Relaxed structures: Hf2InTe4

A uniaxial stress strained Hf2InTe4 along [010]. Positive strain is tensile. Indices refer to the conventional cell of the ordered crystal (P2/m). The atoms and the rest of the lattice relaxed, so that the only stress is the imposed one.

Hf2InTe4 (P2/m), +1% uniaxial strain along [010], relaxed in r2SCAN:
{"group": "P2/m", "cell": {"a": 6.922, "b": 4.035, "c": 8.537, "beta": 91.11}, "sites": [["Hf", "1c", 0, 0, 0.5], ["Hf", "1h", 0.5, 0.5, 0.5], ["In", "1a", 0, 0, 0], ["Te", "2m", 0.3309, 0, 0.2962], ["Te", "2n", 0.1714, 0.5, 0.705]]}

Hf2InTe4 (P2/m), +1% uniaxial strain along [010], relaxed in PBEsol:
{"group": "P2/m", "cell": {"a": 6.744, "b": 3.924, "c": 8.446, "beta": 91.13}, "sites": [["Hf", "1c", 0, 0, 0.5], ["Hf", "1h", 0.5, 0.5, 0.5], ["In", "1a", 0, 0, 0], ["Te", "2m", 0.3308, 0, 0.2904], ["Te", "2n", 0.1718, 0.5, 0.711]]}

Hf2InTe4 (P2/m), +1% uniaxial strain along [010], relaxed in HSE06:
{"group": "P2/m", "cell": {"a": 6.883, "b": 4.02, "c": 8.626, "beta": 91.22}, "sites": [["Hf", "1c", 0, 0, 0.5], ["Hf", "1h", 0.5, 0.5, 0.5], ["In", "1a", 0, 0, 0], ["Te", "2m", 0.3307, 0, 0.2979], ["Te", "2n", 0.1714, 0.5, 0.7038]]}

Hf2InTe4 (P2/m), +2% uniaxial strain along [010], relaxed in r2SCAN:
{"group": "P2/m", "cell": {"a": 6.908, "b": 4.075, "c": 8.514, "beta": 91.0}, "sites": [["Hf", "1c", 0, 0, 0.5], ["Hf", "1h", 0.5, 0.5, 0.5], ["In", "1a", 0, 0, 0], ["Te", "2m", 0.3326, 0, 0.2964], ["Te", "2n", 0.1698, 0.5, 0.7048]]}

Hf2InTe4 (P2/m), +2% uniaxial strain along [010], relaxed in PBEsol:
{"group": "P2/m", "cell": {"a": 6.733, "b": 3.963, "c": 8.419, "beta": 91.04}, "sites": [["Hf", "1c", 0, 0, 0.5], ["Hf", "1h", 0.5, 0.5, 0.5], ["In", "1a", 0, 0, 0], ["Te", "2m", 0.3324, 0, 0.2906], ["Te", "2n", 0.1701, 0.5, 0.7108]]}

Hf2InTe4 (P2/m), +2% uniaxial strain along [010], relaxed in HSE06:
{"group": "P2/m", "cell": {"a": 6.869, "b": 4.06, "c": 8.603, "beta": 91.11}, "sites": [["Hf", "1c", 0, 0, 0.5], ["Hf", "1h", 0.5, 0.5, 0.5], ["In", "1a", 0, 0, 0], ["Te", "2m", 0.3324, 0, 0.2982], ["Te", "2n", 0.1697, 0.5, 0.7036]]}

Hf2InTe4 (P2/m), +3% uniaxial strain along [010], relaxed in r2SCAN:
{"group": "P2/m", "cell": {"a": 6.893, "b": 4.115, "c": 8.491, "beta": 90.88}, "sites": [["Hf", "1c", 0, 0, 0.5], ["Hf", "1h", 0.5, 0.5, 0.5], ["In", "1a", 0, 0, 0], ["Te", "2m", 0.3342, 0, 0.2966], ["Te", "2n", 0.1681, 0.5, 0.7046]]}

Hf2InTe4 (P2/m), +3% uniaxial strain along [010], relaxed in PBEsol:
{"group": "P2/m", "cell": {"a": 6.721, "b": 4.002, "c": 8.394, "beta": 90.95}, "sites": [["Hf", "1c", 0, 0, 0.5], ["Hf", "1h", 0.5, 0.5, 0.5], ["In", "1a", 0, 0, 0], ["Te", "2m", 0.3341, 0, 0.2908], ["Te", "2n", 0.1685, 0.5, 0.7106]]}

Hf2InTe4 (P2/m), +3% uniaxial strain along [010], relaxed in HSE06:
{"group": "P2/m", "cell": {"a": 6.855, "b": 4.1, "c": 8.579, "beta": 90.98}, "sites": [["Hf", "1c", 0, 0, 0.5], ["Hf", "1h", 0.5, 0.5, 0.5], ["In", "1a", 0, 0, 0], ["Te", "2m", 0.3341, 0, 0.2983], ["Te", "2n", 0.1681, 0.5, 0.7034]]}

Hf2InTe4 (P2/m), +3% uniaxial strain along [010], other dimensions held, relaxed in r2SCAN:
{"group": "P2/m", "cell": {"a": 6.936, "b": 4.115, "c": 8.56, "beta": 91.22}, "sites": [["Hf", "1c", 0, 0, 0.5], ["Hf", "1h", 0.5, 0.5, 0.5], ["In", "1a", 0, 0, 0], ["Te", "2m", 0.332, 0, 0.2989], ["Te", "2n", 0.1699, 0.5, 0.7028]]}

Hf2InTe4 (P2/m), +3% uniaxial strain along [010], other dimensions held, relaxed in PBEsol:
{"group": "P2/m", "cell": {"a": 6.754, "b": 4.002, "c": 8.474, "beta": 91.21}, "sites": [["Hf", "1c", 0, 0, 0.5], ["Hf", "1h", 0.5, 0.5, 0.5], ["In", "1a", 0, 0, 0], ["Te", "2m", 0.3322, 0, 0.2932], ["Te", "2n", 0.1698, 0.5, 0.7087]]}

Hf2InTe4 (P2/m), +3% uniaxial strain along [010], other dimensions held, relaxed in HSE06:
{"group": "P2/m", "cell": {"a": 6.897, "b": 4.1, "c": 8.648, "beta": 91.31}, "sites": [["Hf", "1c", 0, 0, 0.5], ["Hf", "1h", 0.5, 0.5, 0.5], ["In", "1a", 0, 0, 0], ["Te", "2m", 0.3319, 0, 0.3005], ["Te", "2n", 0.1698, 0.5, 0.7016]]}
